Relaxed structures: Cu2SSe

In Cu2SSe, every S atom was replaced by O or Te. Each began in the structure of Cu2SSe, and the atoms and the lattice relaxed within its symmetry.

Cu2SSe (P-6m2), unstable to distortion according to a learned potential, relaxed in PBE (GPAW):
{"group": "P-6m2", "cell": {"a": 3.715, "c": 5.407}, "sites": [["Cu", "2g", 0, 0, 0.2608], ["S", "1f", "2/3", "1/3", 0.5], ["Se", "1c", "1/3", "2/3", 0]]}

Cu2OSe (P-6m2), unstable to distortion according to a learned potential, relaxed in PBE (GPAW):
{"group": "P-6m2", "cell": {"a": 3.219, "c": 5.899}, "sites": [["Cu", "2g", 0, 0, 0.2916], ["O", "1f", "2/3", "1/3", 0.5], ["Se", "1c", "1/3", "2/3", 0]]}
